Computed properties of NbMn4P2 (P42/mnm)

The starting structure is a calculated one, made by putting other elements into a structure from the Materials Project or the Crystallography Open Database and relaxing it with the learned potential PET-OMat.

The geometry is from r2SCAN (our DFT code, 500 eV cutoff) under symmetry constraints. Single-point runs followed with the hybrid HSE06 (our DFT code). Values from PBEsol (our DFT code) follow a separate relaxation.

Computing times, on virtual CPUs of a shared Intel Xeon server
Method | k-points | One run
r2SCAN (our DFT code) | 5×5×9 | 84 s on 1 CPU
r2SCAN (VASP) | 5×5×9 | not given
PBEsol (our DFT code) | 5×5×9 | 69 s on 1 CPU
r2SCAN+rVV10 (our DFT code) | 5×5×9 | 71 s on 1 CPU
HSE06 (our DFT code) | 5×5×9 | 3.5 min on 8 CPUs
HISS (our DFT code) | 5×5×9 | 2.2 min on 8 CPUs
PBEsol+DMFT (w2dynamics) | 10×6×6 | not given
One run is the wall time to compute the 14-atom cell from scratch, at fixed geometry with those k-points, plus any analysis of its bands, orbitals and charges, which differs between methods. DMFT's k-points and times are for primitive cells, which can have fewer atoms, and one run covers its bands and all the iterations of its loop.

The properties listed below are for a state with no moment on Mn. The formation energy's elemental references include antiferromagnetic fcc Mn and orthorhombic P. HSE06 tends to make a metal's bands too wide and its moments too large, so a GGA is often nearer to measurement. The density of states is a broadened average over interpolated bands, and can be 20% or more from the value at the Fermi level itself.

The crystal is tetragonal (P42/mnm). Its primitive cell in extended XYZ format, in Å:
14
Lattice="6.7122 0 0 0 6.7122 0 0 0 3.6166" pbc="T T T"
P 1.907 1.907 0
P 4.805 4.805 0
P 1.449 5.263 1.808
P 5.263 1.449 1.808
Mn 1.04 3.919 0
Mn 5.672 2.793 0
Mn 6.149 4.396 1.808
Mn 0.563 2.316 1.808
Mn 4.396 6.149 1.808
Mn 2.316 0.563 1.808
Mn 2.793 5.672 0
Mn 3.919 1.04 0
Nb 0 0 0
Nb 3.356 3.356 1.808

At 0 K, PBEsol finds no imaginary vibration at the zone centre.

Formation energy (eV/atom): r2SCAN gives −0.371, PBEsol gives −0.698
Volume per atom (Å³): r2SCAN gives 11.64, PBEsol gives 11.52
Bulk modulus (GPa): PBEsol gives 276
Density of states within 0.4 eV of E_F (states/eV per atom): r2SCAN gives 0.91, HSE06 gives 0.59, PBEsol gives 0.96
Shear modulus (GPa): PBEsol gives 131

It has no band gap in r2SCAN, and the states at the Fermi level are mainly Mn d. It has none in HSE06 or HISS either. Dynamical mean-field theory (PBEsol+DMFT in w2dynamics; U = 6 eV and J = 0.76 eV on Mn d; U = 3 eV and J = 0.48 eV on Nb d; a static U of 2 eV on P p) describes the paramagnet at 600 K. Such results depend on U and J, and some true Mott insulators stay metals. The paramagnet is a Fermi liquid. It has a mass enhancement of 1.5 and no large unscreened d moment.